Relaxed structures: Mg2Cd5Te7

In Mg2Cd5Te7, every Te atom was replaced by S or Se. Each began in the structure of Mg2Cd5Te7, and the atoms and the lattice relaxed within its symmetry.

Mg2Cd5S7 (R3m), relaxed in HSE06:
{"group": "R3m", "cell": {"a": 4.119, "c": 70.553}, "sites": [["Cd", "3a", 0, 0, 0.0011], ["Cd", "3a", 0, 0, 0.1435], ["Cd", "3a", 0, 0, 0.2858], ["Cd", "3a", 0, 0, 0.4282], ["Cd", "3a", 0, 0, 0.5706], ["Mg", "3a", 0, 0, 0.7143], ["Mg", "3a", 0, 0, 0.8567], ["S", "3a", 0, 0, 0.0373], ["S", "3a", 0, 0, 0.1796], ["S", "3a", 0, 0, 0.3219], ["S", "3a", 0, 0, 0.4642], ["S", "3a", 0, 0, 0.6066], ["S", "3a", 0, 0, 0.749], ["S", "3a", 0, 0, 0.8914]]}

Mg2Cd5Se7 (R3m), relaxed in HSE06:
{"group": "R3m", "cell": {"a": 4.309, "c": 73.759}, "sites": [["Cd", "3a", 0, 0, 0.4293], ["Cd", "3a", 0, 0, 0.5717], ["Cd", "3a", 0, 0, 0.7142], ["Cd", "3a", 0, 0, 0.8566], ["Cd", "3a", 0, 0, 0.9991], ["Mg", "3a", 0, 0, 0.1433], ["Mg", "3a", 0, 0, 0.2858], ["Se", "3a", 0, 0, 0.1084], ["Se", "3a", 0, 0, 0.2508], ["Se", "3a", 0, 0, 0.3933], ["Se", "3a", 0, 0, 0.5357], ["Se", "3a", 0, 0, 0.6782], ["Se", "3a", 0, 0, 0.8205], ["Se", "3a", 0, 0, 0.963]]}
